Computed properties of ScZn4Al (F-43m)

ScZn4Al was modelled from ScCu4Al (F-43m) by replacing Cu by Zn.

Method
We optimised the atoms and lattice with plane-wave r2SCAN in our DFT code, keeping the symmetry. For comparison we relaxed it with the hybrid HSE06 (our DFT code), the machine-learned potential SevenNet-0 and LDA (Quantum ESPRESSO).

Computing times, on virtual CPUs of a shared AMD EPYC server
Method | k-points | One run
r2SCAN (our DFT code) | 9×9×9 | 31 s on 1 CPU
LDA (Quantum ESPRESSO) | 9×9×9 | not given
SCAN (GPAW) | 9×9×9 | not given
OFR2 (VASP) | 9×9×9 | not given
HSE06 (our DFT code) | 7×7×7 | 39 s on 4 CPUs
SevenNet-0 | n/a | under 1 s on 1 CPU
One run is the wall time to compute the 6-atom cell from scratch, at fixed geometry with those k-points, plus any analysis of its bands, orbitals and charges, which differs between methods.

A machine-learned potential finds that this structure, once disturbed, distorts and gains at least 24 meV per atom. HSE06 tends to make a metal's bands too wide and its moments too large, so a GGA is often nearer to measurement. The density of states is a broadened average over interpolated bands, and can be 20% or more from the value at the Fermi level itself.

Structure
The crystal is cubic (F-43m). Its primitive cell in extended XYZ format, in Å:
6
Lattice="0 3.6193 3.6193 3.6193 0 3.6193 3.6193 3.6193 0" pbc="T T T"
Al 5.429 5.429 5.429
Sc 0 0 0
Zn 4.529 2.71 4.529
Zn 4.529 4.529 2.71
Zn 2.71 2.71 2.71
Zn 2.71 4.529 4.529

Properties
Property | r2SCAN | HSE06 | SevenNet-0 | LDA
Formation energy (eV/atom) | −0.138 | −0.103 | −0.245 | n/a
Volume per atom (Å³) | 15.80 | 16.52 | 16.13 | 14.95
Bulk modulus (GPa) | n/a | n/a | 80 | n/a
Density of states at E_F (states/eV per atom) | 0.44 | 0.33 | n/a | 0.47
Highest phonon at Γ (cm⁻¹) | 283 | 267 | 301 | n/a

It has no band gap in r2SCAN. It has none in HSE06 either.

Stability
At 0 K, r2SCAN finds no imaginary vibration at the zone centre, though PBEsol in our DFT code finds almost no stiffness against one strain.